Relaxed structures from a DFT study of InGaZnO4 (R3m) with Si on 11.1% of the Zn sites (1.4×10²¹ cm⁻³); crystal with Ga and Zn in separate layers, periodic array of neutral dopants, at the undoped r2SCAN lattice

They can include metastable forms, forms that only their symmetry keeps from distorting, and reference structures, such as a clean host or a free molecule. Many lattices were held, and may come from another functional.

A doped cell (9 Ga, 9 In, 36 O, 1 Si and 8 Zn atoms), relaxed in r2SCAN on the undoped crystal's lattice:
63
Lattice="-4.966 8.6013 0 9.932 0 0 4.966 -0.9557 -8.5883" pbc="T T T"
Zn 1.661 4.8 -8.558
Zn 8.271 4.8 -8.558
O 3.592 3.985 -8.215
O 6.34 3.985 -8.218
O 4.966 6.372 -8.199
O 4.966 0.941 -8.051
O 8.279 0.942 -8.059
O 11.584 0.942 -8.06
O 9.932 3.82 -8.051
O 1.645 6.709 -8.046
O 8.288 6.709 -8.046
O 3.301 1.982 -6.228
O 6.63 1.983 -6.227
O 1.714 4.743 -6.207
O 8.218 4.742 -6.208
O 3.366 7.61 -6.182
O 6.567 7.61 -6.183
Ga 4.966 0.977 -6.095
Ga 8.279 0.955 -6.084
Ga 11.585 0.956 -6.084
O 9.932 1.919 -6.066
Ga 9.932 3.824 -6.074
Ga 1.662 6.685 -6.077
Ga 8.27 6.685 -6.076
O 4.967 4.776 -6.042
O 0 7.651 -6.043
Ga 3.339 3.834 -5.949
Ga 6.594 3.834 -5.946
Ga 4.967 6.658 -5.942
O 4.966 1.022 -4.156
O 1.698 0.941 -4.142
O 8.234 0.941 -4.141
O 3.32 3.822 -4.053
O 6.613 3.821 -4.051
O 0 3.902 -4.112
O -1.657 6.647 -4.11
O 1.657 6.647 -4.11
O 4.966 6.677 -4.039
In 9.932 1.913 -3.093
In 0 7.686 -3.139
In 3.31 1.905 -2.991
In 6.623 1.904 -2.989
In 1.672 4.769 -2.997
In 8.261 4.77 -2.996
In 3.301 7.65 -2.996
In 6.632 7.65 -2.995
In 4.966 4.779 -2.93
O 3.351 -0.022 -1.978
O 6.582 -0.023 -1.977
O 9.932 0.027 -1.999
O 1.634 2.867 -1.97
O 4.966 2.853 -1.955
O 8.299 2.868 -1.969
O 3.286 5.736 -1.929
O 6.647 5.736 -1.928
O -0.001 5.75 -1.78
Si -0.001 5.741 -0.109
Zn 9.932 0.006 -0.041
Zn -1.639 2.851 -0.004
Zn 1.638 2.851 -0.006
Zn 4.966 2.863 -0.004
Zn -1.661 8.583 -0.011
Zn 1.661 8.582 -0.011
